Relaxed structures: Cs2PdSb2

Films of Cs2PdSb2 with (010) faces were cut to different thicknesses. Each has the bulk's composition, and bare surfaces. The in-plane lattice was held at the bulk's, and all atoms relaxed.

Cs2PdSb2 (Cmcm), relaxed in HSE06:
{"group": "Cmcm", "cell": {"a": 7.756, "b": 15.179, "c": 6.872}, "sites": [["Cs", "4c", 0, 0.2005, 0.75], ["Cs", "4c", 0, 0.4003, 0.25], ["Pd", "4a", 0, 0, 0], ["Sb", "8g", 0.1785, 0.0991, 0.25]]}

The (010) surface of Cs2PdSb2 (Cmcm), 7.5 Å film, relaxed in HSE06:
10
Lattice="6.8681 0 0 0 7.745 0 0 0 19.0014" pbc="T T F"
Cs 1.717 3.872 6.512
Sb 5.151 2.489 7.964
Sb 5.151 5.256 7.964
Cs 1.717 0 8.167
Pd 0 3.872 9.501
Pd 3.434 3.872 9.501
Cs 5.151 0 10.835
Sb 1.717 2.489 11.038
Sb 1.717 5.256 11.038
Cs 5.151 3.872 12.489

The (010) surface of Cs2PdSb2 (Cmcm), 7.5 Å film, relaxed in PBEsol:
10
Lattice="6.7047 0 0 0 7.4861 0 0 0 19.0014" pbc="T T F"
Cs 1.676 3.743 6.546
Sb 5.028 2.348 7.954
Sb 5.028 5.138 7.954
Cs 1.676 0 8.156
Pd 0 3.743 9.501
Pd 3.352 3.743 9.501
Cs 5.028 0 10.845
Sb 1.676 2.348 11.047
Sb 1.676 5.138 11.047
Cs 5.028 3.743 12.456

The (010) surface of Cs2PdSb2 (Cmcm), 7.5 Å film, relaxed in r2SCAN:
10
Lattice="6.8571 0 0 0 7.6986 0 0 0 19.0014" pbc="T T F"
Cs 1.714 3.849 6.516
Sb 5.143 2.457 7.957
Sb 5.143 5.241 7.957
Cs 1.714 0 8.148
Pd 0 3.849 9.501
Pd 3.429 3.849 9.501
Cs 5.143 0 10.853
Sb 1.714 2.457 11.044
Sb 1.714 5.241 11.044
Cs 5.143 3.849 12.485

The (010) surface of Cs2PdSb2 (Cmcm), 15.1 Å film, relaxed in HSE06:
20
Lattice="6.8681 0 0 0 7.745 0 0 0 26.5423" pbc="T T F"
Cs 1.717 3.872 6.482
Sb 5.151 2.488 7.949
Sb 5.151 5.257 7.949
Cs 1.717 0 8.14
Pd 0.004 3.872 9.465
Pd 3.43 3.872 9.465
Cs 5.151 0 11.001
Sb 1.717 2.489 10.99
Sb 1.717 5.256 10.99
Cs 5.151 3.872 12.511
Cs 1.717 0 14.031
Cs 1.717 3.872 15.541
Sb 5.151 1.384 15.553
Sb 5.151 6.361 15.553
Pd 3.438 0 17.078
Pd 6.864 0 17.078
Cs 5.151 3.872 18.402
Sb 1.717 1.385 18.594
Sb 1.717 6.36 18.594
Cs 5.151 0 20.06

The (010) surface of Cs2PdSb2 (Cmcm), 15.1 Å film, relaxed in PBEsol:
20
Lattice="6.7047 0 0 0 7.4861 0 0 0 26.5423" pbc="T T F"
Cs 1.676 3.743 6.531
Sb 5.028 2.345 7.969
Sb 5.028 5.141 7.969
Cs 1.676 0 8.156
Pd 0.014 3.743 9.483
Pd 3.338 3.743 9.483
Cs 5.028 0 11.023
Sb 1.676 2.347 11.026
Sb 1.676 5.139 11.026
Cs 5.028 3.743 12.489
Cs 1.676 0 14.053
Sb 5.028 1.396 15.516
Cs 1.676 3.743 15.519
Sb 5.028 6.09 15.516
Pd 3.366 0 17.059
Pd 6.691 0 17.059
Cs 5.028 3.743 18.386
Sb 1.676 1.398 18.573
Sb 1.676 6.088 18.573
Cs 5.028 0 20.011

The (010) surface of Cs2PdSb2 (Cmcm), 15.1 Å film, relaxed in r2SCAN:
20
Lattice="6.8571 0 0 0 7.6986 0 0 0 26.5423" pbc="T T F"
Cs 1.714 3.849 6.48
Sb 5.143 2.455 7.948
Sb 5.143 5.243 7.948
Cs 1.714 0 8.126
Pd 0.012 3.849 9.461
Pd 3.416 3.849 9.461
Cs 5.143 0 11.027
Sb 1.714 2.457 11.001
Sb 1.714 5.242 11.001
Cs 5.143 3.849 12.487
Cs 1.714 0 14.055
Sb 5.143 1.392 15.541
Cs 1.714 3.849 15.515
Sb 5.143 6.306 15.541
Pd 3.441 0 17.081
Pd 6.845 0 17.081
Cs 5.143 3.849 18.417
Sb 1.714 1.394 18.594
Sb 1.714 6.305 18.594
Cs 5.143 0 20.062

The (010) surface of Cs2PdSb2 (Cmcm), 22.6 Å film, relaxed in HSE06:
30
Lattice="6.8681 0 0 0 7.745 0 0 0 34.0833" pbc="T T F"
Cs 1.717 3.872 6.444
Sb 5.151 2.488 7.908
Sb 5.151 5.257 7.908
Cs 1.717 0 8.099
Pd 0.002 3.872 9.428
Pd 3.432 3.872 9.428
Cs 5.151 0 10.946
Sb 1.717 2.489 10.949
Sb 1.717 5.256 10.949
Cs 5.151 3.872 12.484
Cs 1.717 0 13.994
Sb 5.151 1.385 15.537
Cs 1.717 3.872 15.533
Sb 5.151 6.36 15.537
Pd 0 0 17.042
Pd 3.434 0 17.042
Sb 1.717 1.385 18.546
Sb 1.717 6.36 18.546
Cs 5.151 3.872 18.55
Cs 5.151 0 20.089
Cs 1.717 3.872 21.599
Cs 1.717 0 23.137
Sb 5.151 2.489 23.134
Sb 5.151 5.256 23.134
Pd 3.436 3.872 24.656
Pd 6.866 3.872 24.656
Cs 5.151 0 25.984
Sb 1.717 2.488 26.176
Sb 1.717 5.257 26.176
Cs 5.151 3.872 27.64

The (010) surface of Cs2PdSb2 (Cmcm), 22.6 Å film, relaxed in PBEsol:
30
Lattice="6.7047 0 0 0 7.4861 0 0 0 34.0833" pbc="T T F"
Cs 1.676 3.743 6.535
Sb 5.028 2.345 7.972
Sb 5.028 5.141 7.972
Cs 1.676 0 8.158
Pd 0.014 3.743 9.486
Pd 3.339 3.743 9.486
Cs 5.028 0 11.025
Sb 1.676 2.347 11.029
Sb 1.676 5.139 11.029
Cs 5.028 3.743 12.496
Cs 1.676 0 14.046
Sb 5.028 1.399 15.531
Cs 1.676 3.743 15.526
Sb 5.028 6.087 15.531
Pd 0 0 17.042
Pd 3.352 0 17.042
Sb 1.676 1.399 18.553
Cs 5.028 3.743 18.558
Sb 1.676 6.087 18.553
Cs 5.028 0 20.037
Cs 1.676 3.743 21.587
Cs 1.676 0 23.058
Sb 5.028 2.347 23.055
Sb 5.028 5.139 23.055
Pd 3.366 3.743 24.597
Pd 6.691 3.743 24.597
Cs 5.028 0 25.925
Sb 1.676 2.345 26.111
Sb 1.676 5.141 26.111
Cs 5.028 3.743 27.549

The (010) surface of Cs2PdSb2 (Cmcm), 22.6 Å film, relaxed in r2SCAN:
30
Lattice="6.8571 0 0 0 7.6986 0 0 0 34.0833" pbc="T T F"
Cs 1.714 3.849 6.471
Sb 5.143 2.455 7.938
Sb 5.143 5.243 7.938
Cs 1.714 0 8.116
Pd 0.012 3.849 9.451
Pd 3.417 3.849 9.451
Cs 5.143 0 11.017
Sb 1.714 2.457 10.99
Sb 1.714 5.241 10.99
Cs 5.143 3.849 12.478
Cs 1.714 0 14.029
Sb 5.143 1.395 15.533
Cs 1.714 3.849 15.499
Sb 5.143 6.304 15.533
Pd 0 0 17.042
Pd 3.429 0 17.042
Sb 1.714 1.395 18.551
Cs 5.143 3.849 18.584
Sb 1.714 6.304 18.551
Cs 5.143 0 20.054
Cs 1.714 3.849 21.605
Cs 1.714 0 23.067
Sb 5.143 2.457 23.093
Sb 5.143 5.241 23.093
Pd 3.44 3.849 24.633
Pd 6.845 3.849 24.633
Cs 5.143 0 25.968
Sb 1.714 2.455 26.146
Sb 1.714 5.243 26.146
Cs 5.143 3.849 27.613
